Computed properties of CaAg2Se2 (P-3m1)

The starting structure is a calculated one, made by putting other elements into a structure from the Materials Project or the Crystallography Open Database and relaxing it with the learned potential PET-OMat.

The geometry is from r2SCAN (VASP, 500 eV cutoff) under symmetry constraints. Single-point runs followed with the hybrid HSE06 (VASP). Values from PBEsol (GPAW) follow a separate relaxation.

Computing times, on virtual CPUs of a shared Intel Xeon server
Method | k-points | One run
r2SCAN (VASP) | 7×7×4 | not given
r2SCAN (GPAW) | 7×7×4 | 2 min on 2 CPUs
PBEsol (GPAW) | 7×7×4 | 53 s on 2 CPUs
r2SCAN+D3(BJ) (GPAW) | 7×7×4 | 2.2 min on 2 CPUs
revM06 (VASP) | 4×4×2 | not given
HSE06 (VASP) | 4×4×2 | not given
RPA@r2SCAN (VASP) | n/a | not given
One run is the wall time to compute the 5-atom cell from scratch, at fixed geometry with those k-points, plus any analysis of its bands, orbitals and charges, which differs between methods. Semilocal runs correct the energies, forces and stresses of HSE06 (VASP) for a coarse k-mesh, and a single run's time leaves them out. The RPA's time for a cell covers about twenty starts of its program, on the primitive cell and several k-meshes, which count as one run.

The HSE06 k-mesh is coarse, which can put its gap about 0.1 eV off.

Band gap (eV): r2SCAN gives 1.01, HSE06 gives 1.51, PBEsol gives 0.47
Formation energy (eV/atom): r2SCAN gives −0.992, PBEsol gives −0.826
Volume per atom (Å³): r2SCAN gives 23.19, PBEsol gives 22.23
Harmonic-mean electron mass (m_e): r2SCAN gives 0.140, HSE06 gives 0.151, PBEsol gives 0.081
Harmonic-mean hole mass (m_e): r2SCAN gives 0.63, HSE06 gives 0.60, PBEsol gives 0.20

In r2SCAN the gap is nearly direct; the valence edge is mainly Se p and Ag d; the conduction edge is mainly Ag s and Se s. revM06 typically makes a semiconductor's gap 1.3 eV too wide. The hybrid revM06 in the program VASP disagrees on the band gap, giving 3.09 eV.

At 0 K, the machine-learned potential PET-OMAD-S finds no imaginary vibration in a supercell of 40 atoms. The RPA's numerical error is about 5 meV per atom in a crystal with a clear gap and 15 in one without, or at times three times that, so it doesn't resolve smaller differences. In RPA@r2SCAN (VASP), at the r2SCAN geometry, this crystal's formation energy from the elements is −0.965 eV/atom.

The crystal is trigonal (P-3m1). Its primitive cell in fractional coordinates:
a, b, c = 4.336, 4.336, 7.122 Å; α, β, γ = 90°, 90°, 120°
Ca 0 0 0
Se 0.3333 0.6667 0.7741
Se 0.6667 0.3333 0.2259
Ag 0.3333 0.6667 0.3881
Ag 0.6667 0.3333 0.6119

Ca has 6 Se at 2.98 Å.